Relaxed structures: Ga8Te4Se3S

One point defect at a time was put into Ga8Te4Se3S: Se vacancy (site 3 of 3); Te vacancy (site 1 of 4). The perfect cell has 32 atoms. Its lattice was held, and the atoms relaxed.

Ga8Te4Se3S (P1), relaxed in rVV10:
32
Lattice="-1.3223 -3.9967 6.761 1.3223 -3.9967 -6.761 16.8694 -1.9984 -0.1401" pbc="T T T"
Ga 12.565 -5.997 -5.634
Ga 14.978 -5.997 -5.123
Se 2.523 -3.993 -4.179
Te 10.762 -5.999 -3.659
S 7.03 -3.993 -3.298
Se 15.706 -5.999 -2.715
Ga 11.936 -7.996 -2.322
Ga 11.936 -3.999 -2.322
Ga 14.372 -7.997 -1.873
Ga 14.372 -4 -1.873
Ga 3.206 -3.994 -1.717
Ga 5.656 -3.994 -1.335
Se 1.904 -5.991 -0.783
Se 1.904 -1.994 -0.783
Te 10.194 -7.997 -0.298
Te 10.194 -4 -0.298
Te 6.718 -5.991 0.132
Te 6.718 -1.994 0.132
Te 15.189 -7.998 0.704
Te 15.189 -4.001 0.704
Ga 11.243 -5.997 1.127
Ga 13.656 -5.997 1.638
Ga 2.535 -5.992 1.701
Ga 2.535 -1.996 1.701
Ga 4.97 -5.993 2.235
Ga 4.97 -1.996 2.235
Se 1.201 -3.993 2.582
Te 9.44 -5.999 3.102
S 5.708 -3.993 3.463
Se 14.384 -5.999 4.046
Ga 1.884 -3.994 5.044
Ga 4.333 -3.994 5.426

Ga8Te4Se3S (P1), relaxed in r2SCAN+D3(BJ):
32
Lattice="-1.2918 -3.9029 6.6064 1.2918 -3.9029 -6.6064 16.937 -1.9515 -0.0475" pbc="T T T"
Ga 12.616 -5.855 -5.442
Ga 14.98 -5.855 -4.939
Se 2.579 -3.901 -4.06
Te 10.847 -5.856 -3.515
S 6.994 -3.902 -3.203
Se 15.68 -5.856 -2.583
Ga 11.994 -7.807 -2.2
Ga 11.994 -3.904 -2.2
Ga 14.378 -7.807 -1.759
Ga 14.378 -3.904 -1.759
Ga 3.247 -3.902 -1.655
Ga 5.646 -3.902 -1.279
Se 1.975 -5.853 -0.743
Se 1.975 -1.95 -0.743
Te 10.283 -7.808 -0.225
Te 10.283 -3.905 -0.225
Te 6.693 -5.853 0.159
Te 6.693 -1.95 0.159
Te 15.196 -7.807 0.758
Te 15.196 -3.905 0.758
Ga 11.325 -5.855 1.164
Ga 2.585 -5.853 1.681
Ga 13.688 -5.855 1.668
Ga 2.585 -1.95 1.681
Ga 4.969 -5.854 2.2
Ga 4.969 -1.951 2.2
Se 1.287 -3.901 2.546
Te 9.556 -5.856 3.092
S 5.702 -3.902 3.403
Se 14.388 -5.856 4.024
Ga 1.955 -3.902 4.952
Ga 4.354 -3.902 5.328

A neutral Se vacancy (site 3 of 3) in Ga8Te4Se3S (P1), 32-atom cell, relaxed in rVV10:
31
Lattice="-1.3223 -3.9967 6.761 1.3223 -3.9967 -6.761 16.8694 -1.9984 -0.1401" pbc="T T T"
Ga 12.579 -5.998 -5.643
Ga 14.997 -6 -5.143
Ga 5.917 -6.007 -4.218
Se 2.414 -3.903 -4.13
Te 10.767 -5.99 -3.673
S 7.109 -3.935 -3.208
Se 15.704 -5.993 -2.729
Ga 11.926 -7.99 -2.333
Ga 11.925 -3.992 -2.328
Ga 3.453 -4.379 -1.982
Ga 14.359 -7.993 -1.902
Ga 14.36 -3.993 -1.9
Ga 5.791 -3.957 -1.252
Se 1.914 -5.997 -0.784
Te 10.198 -7.996 -0.299
Te 10.181 -3.987 -0.307
Te 6.741 -5.999 0.217
Te 6.534 -2.003 0.364
Te 15.19 -7.992 0.666
Te 15.222 -3.997 0.665
Ga 11.25 -5.983 1.11
Ga 2.216 -2.001 1.269
Ga 13.669 -5.985 1.613
Ga 2.566 -5.996 1.774
Ga 5.005 -5.999 2.356
Se 1.088 -4.095 2.63
Te 9.448 -5.992 3.086
S 5.8 -4.071 3.557
Se 14.381 -5.993 4.026
Ga 2.143 -3.604 4.766
Ga 4.473 -4.046 5.508

A neutral Te vacancy (site 1 of 4) in Ga8Te4Se3S (P1), 32-atom cell, relaxed in rVV10:
31
Lattice="-1.3223 -3.9967 6.761 1.3223 -3.9967 -6.761 16.8694 -1.9984 -0.1401" pbc="T T T"
Ga 12.392 -5.879 -5.307
Ga 14.918 -5.974 -5.124
Ga 6.294 -5.979 -4.485
Se 2.531 -3.978 -4.14
S 7.043 -3.977 -3.261
Se 15.784 -6.003 -2.737
Ga 11.853 -4.381 -2.749
Ga 14.267 -4.022 -1.982
Ga 14.526 -7.975 -1.902
Ga 3.222 -3.972 -1.677
Ga 5.678 -3.968 -1.291
Se 1.923 -5.976 -0.745
Se 1.905 -1.983 -0.743
Te 10.263 -3.911 -0.389
Te 10.172 -7.958 -0.341
Te 6.726 -5.976 0.168
Te 6.747 -1.98 0.201
Te 15.111 -3.952 0.609
Te 15.18 -7.984 0.707
Ga 11.223 -5.909 1.032
Ga 13.629 -5.961 1.577
Ga 2.542 -5.976 1.739
Ga 2.537 -1.982 1.74
Ga 4.977 -5.976 2.271
Se 1.199 -3.978 2.614
Te 9.431 -6.001 3.027
S 5.718 -3.979 3.506
Se 14.385 -6.022 3.977
Ga 10.736 -4.282 4.575
Ga 1.893 -3.989 5.08
Ga 4.347 -3.991 5.473

A neutral Te vacancy (site 1 of 4) in Ga8Te4Se3S (P1), 32-atom cell, relaxed in r2SCAN+D3(BJ):
31
Lattice="-1.2918 -3.9029 6.6064 1.2918 -3.9029 -6.6064 16.937 -1.9515 -0.0475" pbc="T T T"
Ga 12.438 -5.696 -5.079
Ga 14.901 -5.823 -4.952
Ga 6.262 -5.835 -4.365
Se 2.584 -3.884 -4.024
S 7.003 -3.882 -3.166
Se 15.743 -5.88 -2.614
Ga 11.957 -4.241 -2.628
Ga 14.305 -3.937 -1.878
Ga 14.511 -7.809 -1.783
Ga 3.258 -3.877 -1.617
Ga 5.662 -3.873 -1.237
Se 1.992 -5.836 -0.709
Se 1.973 -1.933 -0.707
Te 10.249 -7.767 -0.26
Te 10.403 -3.808 -0.311
Te 6.699 -5.832 0.192
Te 6.719 -1.934 0.222
Te 15.098 -3.858 0.659
Te 15.206 -7.806 0.758
Ga 11.322 -5.777 1.07
Ga 13.675 -5.843 1.608
Ga 2.591 -5.834 1.718
Ga 2.587 -1.934 1.717
Ga 4.976 -5.834 2.238
Se 1.287 -3.883 2.581
Te 9.548 -5.863 3.005
S 5.709 -3.884 3.444
Se 14.403 -5.89 3.955
Ga 10.814 -4.223 4.565
Ga 1.966 -3.893 4.987
Ga 4.368 -3.894 5.374
